Relaxed structures: TiS3

One point defect at a time was put into a sheet of TiS3: S vacancy (3-fold site); S vacancy (4-fold site); Ti vacancy. The perfect cell has 32 atoms. Its lattice was held, and the atoms relaxed.

A sheet of TiS3, relaxed in r2SCAN (our DFT code):
32
Lattice="6.8315 5.0384 0 -6.8315 5.0384 0 0 0 18.7702" pbc="T T F"
S 0.854 0.77 6.553
S -2.562 2.803 6.553
S 0.854 2.803 6.553
S -2.562 5.808 6.553
S 0.854 5.808 6.553
S 4.27 5.808 6.553
S -2.562 7.842 6.553
S 0.854 7.842 6.553
Ti -0.854 1.786 8.054
Ti -4.27 6.825 8.054
Ti -0.854 6.825 8.054
Ti 2.562 6.825 8.054
S -4.27 4.306 8.95
S -0.854 4.306 8.95
S 2.562 4.306 8.95
S -0.854 9.344 8.95
S 0.854 1.786 9.82
S -2.562 6.825 9.82
S 0.854 6.825 9.82
S 4.27 6.825 9.82
Ti -2.562 4.306 10.716
Ti 0.854 4.306 10.716
Ti 4.27 4.306 10.716
Ti 0.854 9.344 10.716
S -4.27 3.289 12.217
S -0.854 3.289 12.217
S 2.562 3.289 12.217
S -4.27 5.322 12.217
S -0.854 5.322 12.217
S 2.562 5.322 12.217
S 5.978 5.322 12.217
S -0.854 8.327 12.217

A sheet of TiS3, relaxed in LDA (CP2K):
32
Lattice="6.6682 4.864 0 -6.6682 4.864 0 0 0 18.7702" pbc="T T F"
S 0.834 0.707 6.591
S -2.501 2.742 6.591
S 0.834 2.742 6.591
S -2.501 5.571 6.591
S 0.834 5.571 6.591
S 4.168 5.571 6.591
S -2.501 7.606 6.591
S 0.834 7.606 6.591
Ti -0.834 1.725 8.064
Ti -4.168 6.589 8.064
Ti -0.834 6.589 8.064
Ti 2.501 6.589 8.064
S -4.168 4.157 8.942
S -0.834 4.157 8.942
S 2.501 4.157 8.942
S -0.834 9.021 8.942
S 0.834 1.725 9.828
S -2.501 6.589 9.828
S 0.834 6.589 9.828
S 4.168 6.589 9.828
Ti -2.501 4.157 10.706
Ti 0.834 4.157 10.706
Ti 4.168 4.157 10.706
Ti 0.834 9.021 10.706
S -4.168 3.139 12.179
S -0.834 3.139 12.179
S 2.501 3.139 12.179
S -4.168 5.174 12.179
S -0.834 5.174 12.179
S 2.501 5.174 12.179
S 5.835 5.174 12.179
S -0.834 8.003 12.179

A neutral S vacancy (3-fold site) in a sheet of TiS3, 32-atom cell, relaxed in r2SCAN (our DFT code):
31
Lattice="6.8315 5.0384 0 -6.8315 5.0384 0 0 0 18.7702" pbc="T T F"
S 0.846 0.731 6.554
S -2.553 2.774 6.554
S 0.853 2.764 6.562
S -2.554 5.77 6.554
S 0.852 5.78 6.563
S 4.271 5.78 6.563
S -2.56 7.803 6.562
S 0.846 7.813 6.554
Ti -4.27 6.775 8.049
Ti 2.562 6.808 8.049
Ti -0.854 1.753 8.066
Ti -0.854 6.791 8.066
S -4.27 4.272 8.904
S -0.798 4.273 8.926
S -0.91 9.311 8.926
S 2.562 4.273 8.963
S 0.873 1.729 9.841
S -2.581 6.768 9.841
S 0.873 6.816 9.841
S 4.251 6.816 9.841
Ti -2.542 4.273 10.664
Ti 0.86 4.273 10.732
Ti 4.264 4.273 10.732
Ti 0.834 9.311 10.664
S -0.89 3.26 12.207
S 2.562 3.253 12.229
S -4.27 4.273 12.207
S -0.89 5.286 12.207
S 2.562 5.294 12.229
S 6.014 5.286 12.207
S -0.818 8.298 12.207

A neutral S vacancy (3-fold site) in a sheet of TiS3, 32-atom cell, relaxed in PBEsol (our DFT code):
31
Lattice="6.7399 4.9006 0 -6.7399 4.9006 0 0 0 18.7702" pbc="T T F"
S 0.836 0.677 6.576
S -2.521 2.733 6.575
S 0.838 2.727 6.574
S -2.521 5.577 6.576
S 0.838 5.584 6.575
S 4.217 5.584 6.575
S -2.523 7.627 6.574
S 0.836 7.634 6.575
Ti -4.212 6.599 8.044
Ti 2.527 6.613 8.044
Ti -0.842 1.705 8.063
Ti -0.842 6.606 8.063
S -4.212 4.156 8.905
S -0.792 4.156 8.92
S 2.527 4.156 8.948
S -0.893 9.056 8.92
S 0.861 1.692 9.844
S -2.546 6.592 9.844
S 0.861 6.62 9.844
S 4.194 6.62 9.844
Ti -2.509 4.156 10.671
Ti 0.848 4.156 10.727
Ti 4.207 4.156 10.727
Ti 0.824 9.057 10.671
S -0.876 3.135 12.189
S 2.527 3.131 12.206
S -4.212 4.155 12.219
S -0.876 5.177 12.189
S 2.527 5.182 12.206
S 5.931 5.177 12.189
S -0.809 8.036 12.189

A neutral S vacancy (3-fold site) in a sheet of TiS3, 32-atom cell, relaxed in LDA (CP2K):
31
Lattice="6.6682 4.864 0 -6.6682 4.864 0 0 0 18.7702" pbc="T T F"
S 0.828 0.673 6.594
S -2.495 2.713 6.594
S 0.829 2.709 6.594
S -2.495 5.537 6.594
S 0.828 5.542 6.593
S 4.173 5.542 6.593
S -2.496 7.573 6.594
S 0.828 7.577 6.594
Ti -0.834 1.694 8.073
Ti -4.168 6.552 8.054
Ti -0.833 6.558 8.073
Ti 2.501 6.563 8.053
S -4.168 4.126 8.903
S -0.786 4.124 8.919
S 2.501 4.121 8.945
S -0.881 8.988 8.919
S 0.852 1.679 9.846
S -2.519 6.543 9.846
S 0.853 6.57 9.844
S 4.148 6.57 9.844
Ti -2.482 4.126 10.659
Ti 0.841 4.122 10.715
Ti 4.161 4.122 10.715
Ti 0.815 8.99 10.659
S -0.866 3.111 12.171
S 2.501 3.105 12.186
S -4.168 4.127 12.198
S -0.863 5.137 12.17
S 2.501 5.144 12.182
S 5.864 5.137 12.17
S -0.801 7.975 12.171

A neutral S vacancy (4-fold site) in a sheet of TiS3, 32-atom cell, spin-polarized, relaxed in r2SCAN (our DFT code):
31
Lattice="6.8315 5.0384 0 -6.8315 5.0384 0 0 0 18.7702" pbc="T T F"
S -2.608 2.805 6.514
S -2.516 5.807 6.514
S 0.854 5.809 6.524
S 4.224 5.807 6.514
S -2.516 7.843 6.514
S 0.854 7.84 6.524
S 0.854 0.767 6.641
S 0.854 2.806 6.641
Ti -0.97 1.786 7.995
Ti -4.153 6.825 7.995
Ti -0.814 6.825 8.053
Ti 2.521 6.825 8.053
S -0.828 4.241 8.975
S 2.536 4.241 8.975
S -4.296 4.371 8.975
S -0.828 9.409 8.975
S -2.587 6.825 9.831
S 4.295 6.825 9.831
S 0.854 6.825 9.858
Ti -2.562 4.306 10.729
Ti 4.27 4.306 10.729
Ti 0.854 4.462 10.721
Ti 0.854 9.187 10.721
S -0.784 3.278 12.152
S 2.492 3.278 12.152
S -4.34 5.333 12.152
S 6.047 5.333 12.152
S -4.212 3.298 12.273
S -0.912 5.314 12.273
S 2.62 5.314 12.273
S -0.912 8.336 12.273

A neutral S vacancy (4-fold site) in a sheet of TiS3, 32-atom cell, spin-polarized, relaxed in PBEsol (our DFT code) (doubtful):
31
Lattice="6.7399 4.9006 0 -6.7399 4.9006 0 0 0 18.7702" pbc="T T F"
S -2.563 2.765 6.556
S -2.492 5.611 6.556
S 0.842 5.612 6.563
S 4.177 5.611 6.556
S -2.492 7.665 6.556
S 0.842 7.664 6.563
S 0.842 0.71 6.655
S 0.842 2.765 6.655
Ti -0.933 1.738 8.016
Ti -4.122 6.638 8.016
Ti -0.815 6.638 8.062
Ti 2.5 6.638 8.062
S -0.827 4.134 8.959
S 2.512 4.134 8.959
S -4.227 4.241 8.959
S -0.827 9.142 8.959
S -2.553 6.638 9.837
S 4.237 6.638 9.837
S 0.842 6.638 9.854
Ti -2.527 4.188 10.739
Ti 4.212 4.188 10.739
Ti 0.842 4.3 10.713
Ti 0.842 8.977 10.713
S -0.77 3.144 12.122
S 2.455 3.144 12.122
S -4.285 5.232 12.122
S 5.97 5.232 12.122
S -4.169 3.157 12.231
S -0.886 5.219 12.231
S 2.571 5.219 12.231
S -0.886 8.058 12.231

A neutral Ti vacancy in a sheet of TiS3, 32-atom cell, relaxed in r2SCAN (our DFT code):
31
Lattice="6.8315 5.0384 0 -6.8315 5.0384 0 0 0 18.7702" pbc="T T F"
S 0.854 0.775 6.473
S -2.546 2.803 6.52
S 0.854 2.807 6.543
S -2.546 5.808 6.52
S 0.854 5.804 6.543
S 4.254 5.808 6.52
S -2.577 7.841 6.52
S 0.854 7.837 6.473
Ti -0.842 1.778 8.017
Ti -4.281 6.816 8.017
Ti -0.842 6.834 8.017
Ti 2.55 6.834 8.017
S -4.257 4.306 8.856
S -0.867 9.344 8.856
S -0.817 4.306 8.954
S 2.525 4.306 8.954
S 0.854 1.664 9.776
S -2.562 6.825 9.774
S 4.27 6.825 9.774
S 0.854 6.948 9.776
Ti -2.462 4.306 10.49
Ti 4.17 4.306 10.49
Ti 0.854 9.344 10.494
S -4.32 3.318 12.292
S -4.32 5.293 12.292
S 6.028 5.293 12.292
S -0.804 8.357 12.292
S -1.514 3.331 12.511
S 3.222 3.331 12.511
S -1.514 5.28 12.511
S 3.222 5.28 12.511

A neutral Ti vacancy in a sheet of TiS3, 32-atom cell, relaxed in PBEsol (our DFT code):
31
Lattice="6.7399 4.9006 0 -6.7399 4.9006 0 0 0 18.7702" pbc="T T F"
S 0.842 0.731 6.504
S -2.516 2.762 6.547
S -2.516 5.614 6.547
S 4.201 5.614 6.547
S 0.842 7.645 6.504
S -2.539 7.663 6.547
S 0.842 2.778 6.55
S 0.842 5.598 6.55
Ti -0.828 1.753 8.026
Ti -0.828 6.623 8.026
Ti 2.513 6.623 8.026
Ti -4.227 6.654 8.026
S -4.191 4.188 8.836
S -0.864 9.089 8.836
S -0.831 4.188 8.957
S 2.516 4.188 8.957
S 0.842 1.675 9.789
S -2.527 6.638 9.796
S 4.212 6.638 9.796
S 0.842 6.701 9.789
Ti 0.842 9.089 10.512
Ti -2.512 4.188 10.596
Ti 4.197 4.188 10.596
S -4.327 3.184 12.187
S -4.327 5.192 12.187
S 6.012 5.192 12.187
S -0.728 8.085 12.187
S -1.418 3.2 12.494
S 3.103 3.2 12.494
S -1.418 5.176 12.494
S 3.103 5.176 12.494
